Relaxed structures: Li3Bi

In Li3Bi, one Li atom in 24 (next to 4 Bi and 4 Li) was replaced by Ca, Cd or Pb. All runs used one cell of 32 atoms, in which the atoms and the lattice relaxed.

Ca substituting for Li (next to 4 Bi and 4 Li) in Li3Bi (Fm-3m), 1 in 24, spin-polarized, relaxed in PBEsol:
{"group": "F-43m", "cell": {"a": 13.532}, "sites": [["Bi", "16e", 0.1255, 0.1255, 0.6255], ["Bi", "16e", 0.1295, 0.1295, 0.1295], ["Ca", "4a", 0, 0, 0], ["Li", "4b", 0, 0, 0.5], ["Li", "4c", 0.25, 0.25, 0.25], ["Li", "4d", 0.25, 0.25, 0.75], ["Li", "16e", 0.1265, 0.1265, 0.3735], ["Li", "16e", 0.1365, 0.1365, 0.8635], ["Li", "24f", 0, 0, 0.2511], ["Li", "24g", 0.0006, 0.25, 0.25]]}

Cd substituting for Li (next to 4 Bi and 4 Li) in Li3Bi (Fm-3m), 1 in 24, relaxed in PBEsol:
{"group": "F-43m", "cell": {"a": 13.426}, "sites": [["Bi", "16e", 0.1251, 0.1251, 0.6251], ["Bi", "16e", 0.1293, 0.1293, 0.1293], ["Cd", "4a", 0, 0, 0], ["Li", "4b", 0, 0, 0.5], ["Li", "4c", 0.25, 0.25, 0.25], ["Li", "4d", 0.25, 0.25, 0.75], ["Li", "16e", 0.1235, 0.1235, 0.3765], ["Li", "16e", 0.1272, 0.1272, 0.8728], ["Li", "24f", 0, 0, 0.248], ["Li", "24g", 0.0009, 0.25, 0.75]]}

Pb substituting for Li (next to 4 Bi and 4 Li) in Li3Bi (Fm-3m), 1 in 24, spin-polarized, relaxed in PBEsol:
{"group": "F-43m", "cell": {"a": 13.567}, "sites": [["Bi", "16e", 0.1256, 0.1256, 0.6256], ["Bi", "16e", 0.1341, 0.1341, 0.1341], ["Li", "4b", 0, 0, 0.5], ["Li", "4c", 0.25, 0.25, 0.25], ["Li", "4d", 0.25, 0.25, 0.75], ["Li", "16e", 0.1263, 0.1263, 0.3737], ["Li", "16e", 0.1323, 0.1323, 0.8677], ["Li", "24f", 0, 0, 0.248], ["Li", "24g", 0.0006, 0.25, 0.75], ["Pb", "4a", 0, 0, 0]]}
